Crystal record: Ca3PdGa3Ge2 (P-62m)

The starting structure is a calculated one from the Alexandria database (agm002259892).

Method
Structure relaxed by r2SCAN in our DFT code. Relaxed separately: PBEsol (our DFT code) and the machine-learned potential MACE-MPA-0.

Computing times, on virtual CPUs of a shared AMD EPYC server
Method | k-points | One run
r2SCAN (our DFT code) | 5×5×7 | 51 s on 1 CPU
r2SCAN (VASP) | 5×5×7 | not given
PBEsol (our DFT code) | 5×5×7 | 30 s on 1 CPU
MS-PBEl (VASP) | 5×5×7 | not given
r2SCAN+SOC (our DFT code) | 5×5×7 | 84 s on 2 CPUs
HISS (our DFT code) | 5×5×7 | 76 s on 6 CPUs
HSE06 (our DFT code) | 5×5×7 | 87 s on 6 CPUs
MACE-MPA-0 | n/a | under 1 s on 1 CPU
One run is the wall time to compute the 9-atom cell from scratch, at fixed geometry with those k-points, plus any analysis of its bands, orbitals and charges, which differs between methods.

The density of states is a broadened average over interpolated bands, and can be 20% or more from the value at the Fermi level itself.

Properties
Property | r2SCAN | PBEsol | MACE-MPA-0
Formation energy (eV/atom) | −0.689 | −0.673 | −0.640
Volume per atom (Å³) | 20.28 | 19.80 | 20.95
Bulk modulus (GPa) | n/a | 67 | 53
Density of states at E_F (states/eV per atom) | 0.30 | 0.31 | n/a
Shear modulus (GPa) | n/a | 43 | 31
Debye temperature from elasticity (K) | n/a | 343 | 295
Highest phonon at Γ (cm⁻¹) | n/a | 245 | 195

It has no band gap in r2SCAN. It has none in HISS or HSE06 either.

Stability
At 0 K, PBEsol finds no imaginary vibration at the zone centre.

Structure
The crystal is hexagonal (P-62m). Its primitive cell in POSCAR format:
Ca3PdGa3Ge2
1.0
6.9598 0 0
-3.4799 6.0274 0
0 0 4.3503
Ca Ga Ge Pd
3 3 2 1
Direct
0 0.578 0
0.578 0 0
0.422 0.422 0
0 0.2345 0.5
0.2345 0 0.5
0.7655 0.7655 0.5
0.6667 0.3333 0.5
0.3333 0.6667 0.5
0 0 0